Relaxed structures: Cd2SSe

In Cd2SSe, a fraction x of the Se atoms was replaced by Te. Every composition used one cell of 8 atoms with 2 of these sites, and the atoms and the lattice relaxed.

Cd2SSe (P-4m2), relaxed in PBE+D3(BJ) (Quantum ESPRESSO):
{"group": "P-4m2", "cell": {"a": 4.235, "c": 5.99}, "sites": [["Cd", "2g", 0, 0.5, 0.7622], ["S", "1b", 0.5, 0.5, 0], ["Se", "1d", 0, 0, 0.5]]}

Cd2SSe (P-4m2), relaxed in LDA (SIESTA):
{"group": "P-4m2", "cell": {"a": 4.175, "c": 5.903}, "sites": [["Cd", "2g", 0, 0.5, 0.7631], ["S", "1b", 0.5, 0.5, 0], ["Se", "1d", 0, 0, 0.5]]}

Cd4S2TeSe (I-42m), relaxed in PBE+D3(BJ) (Quantum ESPRESSO):
{"group": "I-42m", "cell": {"a": 6.098, "c": 12.156}, "sites": [["Cd", "8i", 0.2392, 0.2392, 0.3643], ["S", "4d", 0, 0.5, 0.25], ["Se", "2b", 0, 0, 0.5], ["Te", "2a", 0, 0, 0]]}

Cd4S2TeSe (I-42m), relaxed in LDA (SIESTA):
{"group": "I-42m", "cell": {"a": 6.006, "c": 11.978}, "sites": [["Cd", "8i", 0.2396, 0.2396, 0.3641], ["S", "4d", 0, 0.5, 0.25], ["Se", "2b", 0, 0, 0.5], ["Te", "2a", 0, 0, 0]]}
